Crystal record: Pb2SnS2Te (I4/mmm)

The starting structure is that of PbS (Fm-3m), with 1/3 of the S replaced by Te and 1/3 of the Pb replaced by Sn in one ordered arrangement.

Method
We optimised the atoms and lattice with plane-wave r2SCAN in VASP, keeping the symmetry. We then ran RPA@r2SCAN (VASP) on the result. For comparison we relaxed it with PBEsol (VASP) and the machine-learned potential PET-MAD-S 1.6.

Computing times, on virtual CPUs of a shared AMD EPYC server
Method | k-points | One run
r2SCAN (VASP) | 8×8×8 | not given
r2SCAN (GPAW) | 8×8×8 | 27 min on 8 CPUs
PBEsol (VASP) | 8×8×8 | not given
SCAN (VASP) | 8×8×8 | not given
rMS-RPBEl (VASP) | 8×8×8 | not given
HSE06 (VASP) | 8×8×8 | not given
RPA@r2SCAN (VASP) | n/a | not given
PET-MAD-S 1.6 | n/a | under 1 s on 1 CPU
One run is the wall time to compute the 6-atom cell from scratch, at fixed geometry with those k-points, plus any analysis of its bands, orbitals and charges, which differs between methods. HSE06 (VASP) takes its exact exchange from every second k-point along each axis. The RPA's time for a cell covers about twenty starts of its program, on the primitive cell and several k-meshes, which count as one run.

A machine-learned potential finds that this structure, once disturbed, distorts and gains at least 8 meV per atom. The formation energy's elemental references include the S8 molecule. The RPA's numerical error is about 5 meV per atom in a crystal with a clear gap and 15 in one without, or at times three times that, so it doesn't resolve smaller differences.

Properties
Method | Formation energy (eV/atom) | Volume per atom (Å³)
r2SCAN | −0.488 | 28.55
PBEsol | −0.419 | 27.47
RPA@r2SCAN | −0.504 | n/a
PET-MAD-S 1.6 | −0.519 | 28.62

It has no band gap in r2SCAN.

Stability
At 0 K, PET-MAD-S 1.6 finds it unstable, with imaginary vibration at the zone centre (down to 54i cm⁻¹).

Structure
The crystal is tetragonal (I4/mmm). Its primitive cell in extended XYZ format, in Å:
6
Lattice="0 -4.3283 0 -4.3283 0 0 2.1641 -2.1641 -9.1438" pbc="T T T"
S 0 -4.328 -2.98
S -2.164 -2.164 -6.164
Sn 0 0 0
Te -2.164 -2.164 0
Pb -2.164 -2.164 -3.187
Pb 0 -4.328 -5.957

Sn has 2 S at 2.98 and 4 Te at 3.06 Å.